Relaxed structures: RbTlBr3

In RbTlBr3, one Rb atom in 6 was replaced by Cs or Ba. All runs used one cell of 30 atoms, in which the atoms and the lattice relaxed.

RbTlBr3 (R-3), relaxed in CAM-B3LYP:
{"group": "R-3", "cell": {"a": 8.452, "c": 19.563}, "sites": [["Br", "18f", 0.0443, 0.4295, 0.7485], ["Rb", "6c", 0, 0, 0.2278], ["Tl", "3a", 0, 0, 0], ["Tl", "3b", 0, 0, 0.5]]}

RbTlBr3 (R-3), relaxed in HSE06:
{"group": "R-3", "cell": {"a": 8.402, "c": 19.352}, "sites": [["Br", "18f", 0.0399, 0.4326, 0.7492], ["Rb", "6c", 0, 0, 0.2319], ["Tl", "3a", 0, 0, 0], ["Tl", "3b", 0, 0, 0.5]]}

Cs substituting for Rb in RbTlBr3 (R-3), 1 in 6, relaxed in r2SCAN:
30
Lattice="8.3835 0 0 4.1918 7.2603 0 0 0 19.0933" pbc="T T T"
Br 7.654 2.155 1.564
Br 11.074 5.551 1.564
Br 6.423 6.815 1.564
Rb 4.192 2.42 1.894
Tl 8.384 4.84 3.088
Cs 0 0 4.762
Br 4.724 0.209 4.785
Br 2.011 3.065 4.785
Br 5.841 3.986 4.785
Tl 4.192 2.42 6.378
Br 2.619 0.765 7.97
Br 6.412 1.885 7.97
Br 3.545 4.61 7.97
Rb 8.384 4.84 8.174
Tl 0 0 9.624
Rb 4.192 2.42 10.866
Br 9.118 2.703 11.111
Br 6.165 5.273 11.111
Br 9.867 6.545 11.111
Tl 8.384 4.84 12.727
Br 6.879 3.132 14.315
Br 10.615 4.391 14.315
Br 7.657 6.997 14.315
Rb 0 0 14.617
Tl 4.192 2.42 15.905
Rb 8.384 4.84 17.207
Br 6.156 0.448 17.465
Br 1.502 1.706 17.465
Br 4.918 5.107 17.465
Tl 0 0 19.072

Cs substituting for Rb in RbTlBr3 (R-3), 1 in 6, relaxed in PBEsol:
30
Lattice="8.2526 0 0 4.1263 7.147 0 0 0 18.9777" pbc="T T T"
Br 7.55 2.149 1.577
Br 10.869 5.464 1.577
Br 6.338 6.681 1.577
Rb 4.126 2.382 1.922
Tl 8.253 4.765 3.08
Cs 0 0 4.686
Br 4.645 0.18 4.739
Br 1.96 3.034 4.739
Br 5.774 3.932 4.739
Tl 4.126 2.382 6.333
Br 2.55 0.745 7.923
Br 6.333 1.836 7.923
Br 3.496 4.566 7.923
Rb 8.253 4.765 8.171
Tl 0 0 9.552
Rb 4.126 2.382 10.746
Br 8.959 2.631 11.032
Br 6.052 5.22 11.032
Br 9.747 6.443 11.032
Tl 8.253 4.765 12.651
Br 6.738 3.083 14.243
Br 10.466 4.294 14.243
Br 7.553 6.917 14.243
Rb 0 0 14.572
Tl 4.126 2.382 15.81
Rb 8.253 4.765 17.061
Br 6.043 0.469 17.356
Br 1.511 1.679 17.356
Br 4.825 4.999 17.356
Tl 0 0 18.964

Cs substituting for Rb in RbTlBr3 (R-3), 1 in 6, relaxed in CAM-B3LYP:
30
Lattice="8.4661 0 0 4.233 7.3318 0 0 0 19.6" pbc="T T T"
Br 7.665 2.111 1.574
Br 11.271 5.583 1.574
Br 6.462 6.97 1.574
Rb 4.233 2.444 2.087
Tl 8.466 4.888 3.151
Cs 0 0 4.786
Br 4.819 0.269 4.946
Br 2.056 3.024 4.946
Br 5.824 4.039 4.946
Tl 4.233 2.444 6.542
Br 2.715 0.759 8.134
Br 6.451 1.971 8.134
Br 3.533 4.601 8.134
Rb 8.466 4.888 8.546
Tl 0 0 9.893
Rb 4.233 2.444 10.995
Br 9.264 2.79 11.439
Br 6.25 5.246 11.439
Br 9.884 6.628 11.439
Tl 8.466 4.888 13.062
Br 7.027 3.145 14.65
Br 10.695 4.514 14.65
Br 7.676 7.006 14.65
Rb 0 0 15.159
Tl 4.233 2.444 16.338
Rb 8.466 4.888 17.505
Br 6.241 0.371 17.972
Br 1.434 1.741 17.972
Br 5.024 5.22 17.972
Tl 0 0 19.589

Cs substituting for Rb in RbTlBr3 (R-3), 1 in 6, relaxed in HSE06:
30
Lattice="8.4191 0 0 4.2095 7.2911 0 0 0 19.4219" pbc="T T T"
Br 7.665 2.132 1.568
Br 11.159 5.572 1.568
Br 6.433 6.878 1.568
Rb 4.21 2.43 2.005
Tl 8.419 4.861 3.14
Cs 0 0 4.768
Br 4.766 0.243 4.891
Br 2.037 3.042 4.891
Br 5.826 4.006 4.891
Tl 4.21 2.43 6.485
Br 2.662 0.771 8.076
Br 6.421 1.92 8.076
Br 3.546 4.6 8.076
Rb 8.419 4.861 8.405
Tl 0 0 9.79
Rb 4.21 2.43 10.967
Br 9.173 2.744 11.328
Br 6.209 5.266 11.328
Br 9.875 6.572 11.328
Tl 8.419 4.861 12.944
Br 6.943 3.147 14.533
Br 10.641 4.44 14.533
Br 7.672 6.996 14.533
Rb 0 0 14.952
Tl 4.21 2.43 16.184
Rb 8.419 4.861 17.417
Br 6.2 0.419 17.796
Br 1.472 1.712 17.796
Br 4.956 5.16 17.796
Tl 0 0 19.407

Ba substituting for Rb in RbTlBr3 (R-3), 1 in 6, spin-polarized, relaxed in r2SCAN:
30
Lattice="8.3861 0 0 4.1931 7.2626 0 0 0 19.4141" pbc="T T T"
Br 7.622 2.086 1.608
Br 11.154 5.558 1.608
Br 6.382 6.881 1.608
Rb 4.193 2.421 2.003
Tl 8.386 4.842 3.252
Ba 0 0 4.148
Br 5.221 0.211 4.667
Br 1.766 2.635 4.667
Br 5.592 4.416 4.667
Tl 4.193 2.421 6.543
Br 2.572 0.58 8.153
Br 6.598 1.937 8.153
Br 3.409 4.745 8.153
Rb 8.386 4.842 8.701
Tl 0 0 9.712
Rb 4.193 2.421 10.82
Br 9.13 2.656 11.512
Br 6.121 5.29 11.512
Br 9.907 6.579 11.512
Tl 8.386 4.842 13.048
Rb 0 0 14.58
Br 6.909 3.13 14.691
Br 10.606 4.419 14.691
Br 7.642 6.976 14.691
Tl 4.193 2.421 16.143
Rb 8.386 4.842 17.454
Br 6.139 0.438 17.783
Br 1.503 1.727 17.783
Br 4.937 5.097 17.783
Tl 0 0 19.273

Ba substituting for Rb in RbTlBr3 (R-3), 1 in 6, spin-polarized, relaxed in PBEsol:
30
Lattice="8.2416 0 0 4.1208 7.1374 0 0 0 19.3651" pbc="T T T"
Br 7.51 2.079 1.627
Br 10.928 5.464 1.627
Br 6.287 6.732 1.627
Rb 4.121 2.379 2.035
Tl 8.242 4.758 3.255
Ba 0 0 4.089
Br 5.128 0.205 4.648
Br 1.734 2.594 4.648
Br 5.5 4.339 4.648
Tl 4.121 2.379 6.524
Br 2.498 0.582 8.153
Br 6.488 1.872 8.153
Br 3.376 4.683 8.153
Rb 8.242 4.758 8.711
Tl 0 0 9.683
Rb 4.121 2.379 10.768
Br 8.946 2.566 11.454
Br 5.991 5.244 11.454
Br 9.788 6.464 11.454
Tl 8.242 4.758 12.982
Br 6.743 3.083 14.638
Br 10.442 4.298 14.638
Br 7.54 6.894 14.638
Rb 0 0 14.673
Tl 4.121 2.379 16.107
Rb 8.242 4.758 17.33
Br 6.011 0.469 17.735
Br 1.521 1.697 17.735
Br 4.83 4.971 17.735
Tl 0 0 19.237
